Relaxed structures: MgAl2Se4

In MgAl2Se4, one Se atom in 20 was replaced by As, Sb or I. All runs used one cell of 35 atoms, in which the atoms and the lattice relaxed.

As substituting for Se in MgAl2Se4 (I-4), 1 in 20, spin-polarized, relaxed in r2SCAN:
35
Lattice="8.6972 -2.9019 -5.4053 -8.6634 2.9407 -5.3714 2.8425 8.6422 5.3478" pbc="T T T"
Mg 0.026 0.043 -10.744
Al 2.92 0.048 -8.087
Se 4.482 -1.324 -6.889
Se 1.393 1.434 -6.858
Se -1.359 4.435 -6.839
Al 5.811 0.01 -5.41
Al 0.021 0.097 -5.396
Mg -2.913 2.937 -5.413
Mg 2.892 2.894 -5.356
Al 0.001 5.777 -5.379
Se 7.14 -1.376 -3.966
Se 4.423 1.336 -3.969
Se -1.385 1.426 -3.975
Se -4.422 4.459 -3.969
Se -1.382 7.133 -3.968
Se 4.409 7.156 -3.985
Se 1.36 4.421 -3.939
Al -0.023 2.914 -2.692
Al 5.789 2.864 -2.724
Al -0.046 8.687 -2.729
Se 1.49 1.511 -1.456
Se 4.264 4.227 -1.479
Se 1.49 7.354 -1.471
Se -1.602 10.032 -1.481
Se 10.017 4.203 -1.437
Se -1.516 4.285 -1.416
Se -4.292 7.293 -1.39
Mg 5.883 5.734 -0.103
Al 2.889 2.879 -0.035
Mg 0.011 5.824 -0.005
Al -2.924 8.672 0.006
As 4.16 7.135 1.238
Se 1.529 4.261 1.389
Se -1.552 7.307 1.434
Al 2.868 5.748 2.743

As substituting for Se in MgAl2Se4 (I-4), 1 in 20, spin-polarized, relaxed in PBEsol:
35
Lattice="8.6338 -2.8787 -5.3574 -8.5906 2.9249 -5.3124 2.813 8.5734 5.2859" pbc="T T T"
Mg 0.034 0.05 -10.639
Al 2.903 0.054 -8.009
Se 4.491 -1.341 -6.864
Se 1.355 1.465 -6.828
Se -1.311 4.373 -6.811
Al 5.77 0.015 -5.358
Mg -2.894 2.921 -5.376
Al 0.04 0.106 -5.33
Mg 2.87 2.873 -5.299
Al 0.005 5.735 -5.33
Se 7.119 -1.335 -3.897
Se 4.354 1.291 -3.896
Se -1.413 1.389 -3.912
Se 1.384 4.423 -3.865
Se -4.351 4.459 -3.902
Se -1.405 7.042 -3.897
Se 4.339 7.071 -3.923
Al 5.743 2.847 -2.704
Al -0.03 2.897 -2.668
Al -0.046 8.619 -2.707
Se 1.504 1.463 -1.487
Se 4.199 4.235 -1.499
Se 9.903 4.199 -1.47
Se 1.517 7.27 -1.488
Se -1.64 9.985 -1.519
Se -1.538 4.294 -1.429
Se -4.229 7.195 -1.408
Mg 5.852 5.693 -0.11
Al 2.864 2.856 -0.045
Mg 0.016 5.787 -0.004
Al -2.908 8.605 0.001
As 4.18 7.118 1.263
Se 1.48 4.193 1.402
Se -1.51 7.289 1.452
Al 2.849 5.704 2.709

Sb substituting for Se in MgAl2Se4 (I-4), 1 in 20, spin-polarized, relaxed in r2SCAN:
35
Lattice="8.7342 -2.9193 -5.4301 -8.6818 2.9945 -5.3858 2.8189 8.66 5.3331" pbc="T T T"
Al 2.935 0.096 -8.141
Se 4.533 -1.282 -6.988
Se 1.399 1.512 -6.951
Se -1.375 4.467 -6.88
Al 5.834 0.013 -5.452
Al 0.01 0.206 -5.468
Mg 2.884 2.89 -5.356
Mg -2.945 2.999 -5.442
Al -0.012 5.788 -5.396
Mg 2.852 8.731 -5.445
Se 7.13 -1.407 -4.006
Se 4.432 1.314 -3.998
Se -1.41 1.49 -4.019
Se 1.35 4.436 -3.953
Se -4.449 4.527 -4.006
Se -1.41 7.155 -4.014
Se 4.409 7.202 -4.038
Al 5.797 2.846 -2.758
Al -0.086 8.725 -2.778
Al -0.046 2.946 -2.701
Se 1.46 1.536 -1.456
Se 4.269 4.219 -1.526
Se 1.467 7.42 -1.512
Se -1.631 10.05 -1.487
Se 10.019 4.159 -1.436
Se -1.517 4.324 -1.405
Se -4.33 7.296 -1.356
Mg 5.997 5.688 -0.251
Al 2.884 2.902 -0.052
Mg 0.017 5.882 -0.011
Al -2.958 8.699 0.01
Sb 4.325 7.263 1.301
Se 1.525 4.291 1.364
Se -1.585 7.328 1.439
Al 2.853 5.714 2.8

Sb substituting for Se in MgAl2Se4 (I-4), 1 in 20, spin-polarized, relaxed in PBEsol:
35
Lattice="8.6649 -2.8947 -5.3791 -8.6053 2.9755 -5.3264 2.7906 8.5905 5.2717" pbc="T T T"
Al 2.911 0.103 -8.061
Se 4.534 -1.295 -6.964
Se 1.355 1.544 -6.92
Se -1.328 4.399 -6.849
Al 5.785 0.017 -5.399
Al 0.035 0.21 -5.397
Mg -2.921 2.98 -5.394
Mg 2.828 8.665 -5.404
Mg 2.856 2.867 -5.3
Al -0.01 5.746 -5.347
Se -1.435 1.445 -3.951
Se 4.333 7.116 -3.971
Se 7.104 -1.368 -3.936
Se 4.354 1.265 -3.923
Se 1.372 4.437 -3.88
Se -4.376 4.526 -3.936
Se -1.436 7.064 -3.943
Al -0.084 8.652 -2.755
Al 5.746 2.826 -2.736
Al -0.052 2.927 -2.677
Se 1.477 1.486 -1.486
Se 4.2 4.226 -1.547
Se 9.902 4.154 -1.472
Se 1.496 7.335 -1.524
Se -1.663 10 -1.515
Se -1.536 4.33 -1.416
Se -4.263 7.197 -1.375
Mg 5.958 5.645 -0.259
Al 2.859 2.881 -0.059
Mg 0.025 5.844 -0.007
Al -2.942 8.627 0.01
Sb 4.364 7.261 1.338
Se 1.478 4.224 1.379
Se -1.543 7.305 1.46
Al 2.844 5.676 2.757

I substituting for Se in MgAl2Se4 (I-4), 1 in 20, relaxed in r2SCAN:
35
Lattice="8.6984 -2.8539 -5.3835 -8.6964 2.8799 -5.3943 2.937 8.7042 5.368" pbc="T T T"
Mg 0.01 0.042 -10.756
Al 2.922 0.062 -8.102
Se 4.462 -1.295 -6.858
Se 1.424 1.491 -6.872
Se -1.339 4.431 -6.827
Al -0.178 0.277 -5.617
Al 5.827 0.043 -5.396
Mg -2.896 2.927 -5.415
Al 0.027 5.784 -5.386
Mg 2.938 2.926 -5.337
Se -4.418 4.443 -3.976
Se -1.341 7.16 -3.953
Se 4.486 7.227 -3.959
Se 7.146 -1.349 -3.943
Se -1.389 1.416 -3.926
Se 4.459 1.377 -3.935
Se 1.379 4.435 -3.929
Al 0.007 2.93 -2.657
Al 5.829 2.907 -2.692
Al 0.014 8.721 -2.715
Se 4.274 4.281 -1.48
Se 1.551 7.347 -1.481
Se 1.519 1.532 -1.429
Se -1.52 4.296 -1.42
Se 10.094 4.316 -1.396
Se -4.2 7.264 -1.389
Se -1.492 10.068 -1.425
Mg 6.03 5.658 -0.242
Al 2.922 2.905 -0.038
Mg 0.017 5.837 -0.027
Al -2.84 8.694 0.012
Se 1.536 4.276 1.381
I 4.311 7.337 1.388
Se -1.505 7.312 1.46
Al 2.779 5.58 2.913

I substituting for Se in MgAl2Se4 (I-4), 1 in 20, relaxed in PBEsol:
35
Lattice="8.6197 -2.8506 -5.3384 -8.6199 2.8805 -5.3548 2.886 8.6195 5.3229" pbc="T T T"
Mg 0.009 0.042 -10.661
Al 2.89 0.056 -8.035
Se 1.372 1.52 -6.861
Se 4.472 -1.313 -6.848
Se -1.311 4.359 -6.809
Al -0.158 0.264 -5.556
Mg -2.882 2.909 -5.364
Al 5.776 0.038 -5.344
Mg 2.901 2.889 -5.282
Al -0.001 5.742 -5.343
Se 7.117 -1.317 -3.874
Se 4.372 1.312 -3.867
Se -1.413 1.37 -3.87
Se 1.386 4.435 -3.874
Se -4.351 4.457 -3.912
Se -1.394 7.066 -3.884
Se 4.381 7.115 -3.892
Al 5.757 2.864 -2.662
Al -0.016 8.65 -2.697
Al -0.001 2.907 -2.639
Se 1.53 1.482 -1.455
Se 4.175 4.265 -1.508
Se 1.553 7.258 -1.513
Se -1.547 10.018 -1.451
Se -1.541 4.305 -1.444
Se 9.946 4.29 -1.423
Se -4.146 7.174 -1.42
Mg 5.985 5.568 -0.27
Al 2.882 2.872 -0.028
Mg 0.006 5.804 -0.017
Al -2.844 8.622 0.015
Se 1.465 4.201 1.403
I 4.286 7.273 1.372
Se -1.481 7.29 1.485
Al 2.75 5.541 2.885
